Relaxed structures: BaCuSn

Films of BaCuSn with (100) faces were cut to different thicknesses. Each has the bulk's composition, and bare surfaces. Indices refer to the conventional cell of the ordered crystal (P4/nmm). The in-plane lattice was held at the bulk's, and all atoms relaxed.

BaCuSn (P4/nmm), relaxed in PBEsol (GPAW):
{"group": "P4/nmm", "origin": 2, "cell": {"a": 4.683, "c": 7.571}, "sites": [["Ba", "2c", 0.25, 0.25, 0.681], ["Cu", "2a", 0.25, 0.75, 0], ["Sn", "2c", 0.25, 0.25, 0.171]]}

The (100) surface of BaCuSn (P4/nmm), 4.7 Å film, relaxed in r2SCAN (VASP):
6
Lattice="4.7504 0 0 0 7.6852 0 0 0 15.3396" pbc="T T F"
Ba 2.375 2.388 6.335
Sn 2.375 6.344 6.635
Cu 0 7.38 6.592
Cu 2.375 0.305 8.747
Sn 0 1.341 8.704
Ba 0 5.297 9.005

The (100) surface of BaCuSn (P4/nmm), 4.7 Å film, relaxed in PBEsol (GPAW):
6
Lattice="4.6836 0 0 0 7.5742 0 0 0 15.3396" pbc="T T F"
Ba 2.342 2.368 6.34
Sn 2.342 6.24 6.633
Cu 0 7.316 6.598
Cu 2.342 0.258 8.742
Sn 0 1.334 8.707
Ba 0 5.206 9

The (100) surface of BaCuSn (P4/nmm), 7.0 Å film, relaxed in r2SCAN (VASP):
9
Lattice="4.7504 0 0 0 7.6852 0 0 0 17.6791" pbc="T T F"
Ba 2.375 2.313 6.275
Sn 2.375 6.43 6.533
Cu 0 7.569 6.808
Cu 2.375 0.169 8.84
Sn 0 1.593 8.84
Ba 0 5.159 8.84
Cu 0 7.569 10.871
Sn 2.375 6.43 11.147
Ba 2.375 2.313 11.404

The (100) surface of BaCuSn (P4/nmm), 7.0 Å film, relaxed in PBEsol (GPAW):
9
Lattice="4.6836 0 0 0 7.5742 0 0 0 17.6791" pbc="T T F"
Ba 2.342 2.293 6.301
Sn 2.342 6.319 6.546
Cu 0 7.47 6.81
Cu 2.342 0.162 8.84
Sn 0 1.568 8.84
Ba 0 5.08 8.84
Cu 0 7.47 10.869
Sn 2.342 6.319 11.133
Ba 2.342 2.293 11.378

The (100) surface of BaCuSn (P4/nmm), 9.4 Å film, relaxed in r2SCAN (VASP):
12
Lattice="4.7504 0 0 0 7.6852 0 0 0 20.0187" pbc="T T F"
Ba 2.375 2.285 6.257
Sn 2.375 6.509 6.501
Cu 0 7.51 6.515
Sn 0 1.364 8.663
Ba 0 5.206 8.77
Cu 2.375 0.04 9.059
Cu 0 7.645 10.959
Ba 2.375 2.479 11.249
Sn 2.375 6.321 11.356
Cu 2.375 0.176 13.504
Sn 0 1.176 13.518
Ba 0 5.4 13.761

The (100) surface of BaCuSn (P4/nmm), 9.4 Å film, relaxed in PBEsol (GPAW):
12
Lattice="4.6836 0 0 0 7.5742 0 0 0 20.0187" pbc="T T F"
Ba 2.342 2.268 6.295
Cu 0 7.412 6.543
Sn 2.342 6.398 6.552
Sn 0 1.343 8.685
Ba 0 5.102 8.794
Cu 2.342 0.032 9.061
Cu 0 7.543 10.957
Ba 2.342 2.472 11.225
Sn 2.342 6.231 11.334
Cu 2.342 0.163 13.475
Sn 0 1.176 13.467
Ba 0 5.306 13.723

The (100) surface of BaCuSn (P4/nmm), 11.7 Å film, relaxed in r2SCAN (VASP):
15
Lattice="4.7504 0 0 0 7.6852 0 0 0 22.3582" pbc="T T F"
Ba 2.375 2.307 6.268
Sn 2.375 6.515 6.465
Cu 0 7.543 6.562
Sn 0 1.379 8.743
Ba 0 5.25 8.781
Cu 2.375 0.052 8.953
Cu 0 0.054 11.179
Ba 2.375 2.454 11.179
Sn 2.375 6.316 11.179
Cu 2.375 0.052 13.406
Sn 0 1.379 13.616
Ba 0 5.25 13.578
Cu 0 7.543 15.797
Sn 2.375 6.515 15.894
Ba 2.375 2.307 16.09

The (100) surface of BaCuSn (P4/nmm), 11.7 Å film, relaxed in PBEsol (GPAW):
15
Lattice="4.6836 0 0 0 7.5742 0 0 0 22.3582" pbc="T T F"
Ba 2.342 2.269 6.321
Sn 2.342 6.366 6.531
Cu 0 7.442 6.654
Sn 0 1.377 8.803
Ba 0 5.14 8.825
Cu 2.342 0.06 8.935
Cu 0 0.076 11.179
Ba 2.342 2.468 11.179
Sn 2.342 6.271 11.179
Cu 2.342 0.06 13.423
Ba 0 5.14 13.533
Sn 0 1.377 13.555
Cu 0 7.442 15.704
Sn 2.342 6.366 15.827
Ba 2.342 2.269 16.037
